Crystal record: TaAlSi (Fdd2)

The starting structure is a calculated one from the Alexandria database (agm002050330).

Method
r2SCAN: meta-GGA DFT, gave the structure
HSE06: hybrid DFT, relaxed for itself

Computing times, on virtual CPUs of a shared AMD EPYC server
Method | k-points | One run
r2SCAN | 9×9×9 | 65 s on 1 CPU
r2SCAN+SOC | 9×9×9 | 1.9 min on 1 CPU
HSE06 | 7×7×7 | 74 s on 2 CPUs
HSE12s+SOC | 7×7×7 | 3 min on 8 CPUs
One run is the wall time to compute the 6-atom cell from scratch, at fixed geometry with those k-points, plus any analysis of its bands, orbitals and charges, which differs between methods.

The plasma energy is the unscreened one, from the bands' slopes on the Fermi surface, which was sampled on a fine grid of its own, and not on the k-mesh. It is not the plasmon's energy, which is shifted by transitions between bands. Among metals that have been measured, Drude fits to optical data mostly come within 10% of such values for simple and noble metals. They are up to about 40% lower for transition metals and their compounds, and lower still for strongly correlated ones. The mean over directions is a root mean square. Spin-orbit coupling can matter with Ta: in tests on metals with 5d elements, it lowered the plasma energy by 5% typically and 17% at most. The resistivity is only the part that phonons cause in a perfect, ordered crystal, by the Boltzmann equation with harmonic phonons and no thermal expansion. In tests, half of 74 compounds measured 1.1 to 2 times r2SCAN's value, or 1.2 to 2.1 times PBEsol's, in part from their defects. A quarter measured more, carbides often several times as much, and a few about a third less than was computed. Spin-orbit coupling is left out, and can matter with Ta: in tests with Ta, W, Re, Ir and Pt, leaving it out put the resistivity 4 to 36% low. The mean over directions is the inverse of the mean conductivity, and is near a polycrystal's value. HSE06 tends to make a metal's bands too wide and its moments too large, so a GGA is often nearer to measurement.

Structure
The crystal is orthorhombic (Fdd2). Its primitive cell in fractional coordinates:
a, b, c = 6.092, 4.879, 5.065 Å; α, β, γ = 75.54°, 50.85°, 53.61°
Al 0.3411 0.3411 0.6589
Al 0.5911 0.5911 0.9089
Si 0.6681 0.6681 0.3319
Si 0.9181 0.9181 0.5819
Ta 0.0001 0.0001 0.9999
Ta 0.2501 0.2501 0.2499

Properties
Property | Method and value
Formation energy (eV/atom) | r2SCAN gives −0.376, HSE06 gives −0.435
Volume per atom (Å³) | r2SCAN gives 15.35, HSE06 gives 15.34
Resistivity from phonons at 300 K (mean over directions), in μΩ cm | r2SCAN gives 19.4
Drude plasma energy (mean over directions), in eV | r2SCAN gives 4.43

It has no band gap in r2SCAN, and the states at the Fermi level are mainly Ta d. It has none in HSE06 or HSE12s+SOC either.

Stability
At 0 K, r2SCAN finds no imaginary vibration in a supercell of 384 atoms.